Crystal record: Cs2KInI4 (P2/m)

This crystal was built from Cs2RbInI4 (P2/m) by replacing Rb by K.

How was it computed?
Structure relaxed by r2SCAN in our DFT code. Also run on that structure: the hybrid HSE06 (VASP) and WC+SOC (GPAW). Relaxed separately: PBEsol (our DFT code).

Computing times, on virtual CPUs of a shared AMD EPYC server
Method | k-points | One run
r2SCAN (our DFT code) | 3×5×3 | 53 s on 1 CPU
PBEsol (our DFT code) | 3×5×3 | 31 s on 1 CPU
WC+SOC (GPAW) | 3×5×3 | not given
r2SCAN+rVV10 (our DFT code) | 3×5×3 | 37 s on 1 CPU
mBEEF (VASP) | 3×5×3 | not given
HSE06 (VASP) | 2×3×2 | not given
CAM-B3LYP (our DFT code) | 2×3×2 | 2.1 min on 1 CPU
One run is the wall time to compute the 8-atom cell from scratch, at fixed geometry with those k-points, plus any analysis of its bands, orbitals and charges, which differs between methods.

The formation energy's elemental references include the I2 molecule.

What does the calculation predict?
Property | Method and value
Band gap (eV) | r2SCAN gives 3.20, HSE06 gives 3.59, PBEsol gives 2.68, WC+SOC gives 2.69
Formation energy (eV/atom) | r2SCAN gives −1.549, PBEsol gives −1.383
Volume per atom (Å³) | r2SCAN gives 50.88, PBEsol gives 48.03
Bulk modulus (GPa) | PBEsol gives 12
Harmonic-mean electron mass (m_e) | r2SCAN gives 0.571, PBEsol gives 0.509
Long-wavelength refractive index | r2SCAN gives 1.80, PBEsol gives 1.90

In r2SCAN the gap is indirect; the valence edge is mainly I p and In s; the conduction edge is mainly In p. CAM-B3LYP typically makes a semiconductor's gap 2.5 eV too wide. The hybrid CAM-B3LYP in our DFT code disagrees on the band gap, giving 6.23 eV.

What is known of its stability?
At 0 K, r2SCAN finds a vibration that is very soft or unstable.

Where are the atoms?
Monoclinic, P2/m (No. 10), with a = 9.064 Å, b = 5.223 Å, c = 9.109 Å, β = 109.3°
K 1f (0, 1/2, 1/2)
In 1g (1/2, 0, 1/2)
I 2m (0.242, 0, 0.723), 2n (0.260, 1/2, 0.278)
Cs 1a (0, 0, 0), 1e (1/2, 1/2, 0)

Cs has 6 I at 3.84 to 3.85 Å; K has 6 I at 3.58 Å; In has 6 I at 3.56 to 3.57 Å.